Relaxed structures: Mn2SSe

One point defect at a time was put into Mn2SSe: Se-on-Mn antisite; Se vacancy. The perfect cell has 28 atoms. Its lattice was held, and the atoms relaxed.

A neutral Se-on-Mn antisite in Mn2SSe (R-3m), 28-atom cell, spin-polarized, relaxed in PBEsol (GPAW):
{"group": "R3", "cell": {"a": 9.678, "c": 17.695}, "sites": [["Mn", "3a", 0, 0, 0.5531], ["Mn", "9b", 0.0433, 0.8071, 0.6995], ["Mn", "9b", 0.0456, 0.8295, 0.1783], ["Mn", "9b", 0.1344, 0.4069, 0.0254], ["Mn", "9b", 0.1673, 0.4687, 0.5798], ["S", "3a", 0, 0, 0.2623], ["S", "9b", 0.0358, 0.6163, 0.6048], ["S", "9b", 0.1352, 0.4353, 0.2901], ["Se", "3a", 0, 0, 0.0132], ["Se", "3a", 0, 0, 0.7977], ["Se", "9b", 0.028, 0.8081, 0.4486], ["Se", "9b", 0.0931, 0.3701, 0.7981]]}
